Crystal record: InCrS3 (Cmc21)

The starting structure is a calculated one from the Alexandria database (agm005797233).

Method
Our DFT code relaxed the cell in r2SCAN+rVV10, with our DFT code's soft PAW datasets, plane waves to 500 eV, Gaussian smearing of 0.02 eV. That geometry also served for the hybrid HSE06 (our DFT code). A copy was also relaxed with rVV10 (our DFT code).

Computing times, on virtual CPUs of a shared Intel Xeon server
Method | k-points | One run
r2SCAN+rVV10 (our DFT code) | 6×4×6 | 2.8 min on 2 CPUs
r2SCAN+rVV10 (VASP) | 6×4×6 | not given
rVV10 (our DFT code) | 6×4×6 | 3.4 min on 1 CPU
MS1 (VASP) | 6×4×6 | not given
r2SCAN (our DFT code) | 6×4×6 | 2.5 min on 1 CPU
HSE06 (our DFT code) | 4×3×4 | 3.4 min on 2 CPUs
HSE12s (our DFT code) | 4×3×4 | 4.3 min on 2 CPUs
PBEsol+DMFT (w2dynamics) | 10×6×10 | not given
One run is the wall time to compute the 10-atom cell from scratch, at fixed geometry with those k-points, plus any analysis of its bands, orbitals and charges, which differs between methods. Semilocal runs correct the energies, forces and stresses of HSE06 (our DFT code) and HSE12s (our DFT code) for a coarse k-mesh, and a single run's time leaves them out. DMFT's k-points and times are for primitive cells, which can have fewer atoms, and one run covers its bands and all the iterations of its loop.

The formation energy's elemental references include the S8 molecule. The HSE06 k-mesh is coarse, which can put its gap about 0.05 eV off. Bulk InCrS3 was computed with parallel spins. At its relaxed geometry under rVV10, the lower of two antiparallel starts ends within 15 meV per magnetic atom, so the true order is left open.

Properties
Band gap (eV): r2SCAN+rVV10 gives 1.11, HSE06 gives 1.67, rVV10 gives 0.89
Formation energy (eV/atom): r2SCAN+rVV10 gives −0.914, rVV10 gives −0.687
Spin moment per atom (μB): r2SCAN+rVV10 gives 0.60, HSE06 gives 0.60, rVV10 gives 0.60
Volume per atom (Å³): r2SCAN+rVV10 gives 20.57, rVV10 gives 21.12

In r2SCAN+rVV10 the valence edge is mainly S p; the conduction edge is mainly Cr d. In VASP, r2SCAN+rVV10 gives a band gap of 1.00 eV. Dynamical mean-field theory (PBEsol+DMFT in w2dynamics; U = 4.5 eV and J = 0.7 eV on Cr d; a static U of 3 eV on S p) describes the paramagnet at 600 K. Such results depend on U and J, and a gap is typically 0.6 eV off. The paramagnet is an insulator, whose states are 32% Cr d just below the gap and 56% just above. It has a gap of about 1.3 eV and unscreened d moments of up to 3.1 μB.

Stability
At 0 K, rVV10 finds no imaginary vibration at the zone centre.

Structure
data_InCrS3
_symmetry_space_group_name_H-M 'Cmc21'
_symmetry_Int_Tables_number 36
_cell_length_a 3.742
_cell_length_b 17.877
_cell_length_c 6.149
_cell_angle_alpha 90
_cell_angle_beta 90
_cell_angle_gamma 90
loop_
_atom_site_label
_atom_site_fract_x
_atom_site_fract_y
_atom_site_fract_z
S1 0 0.1069 0.6117
S2 0 0.2331 0.244
S3 0 0.5647 0.2065
Cr1 0 0.6723 0.4504
In1 0 0.1171 0.0009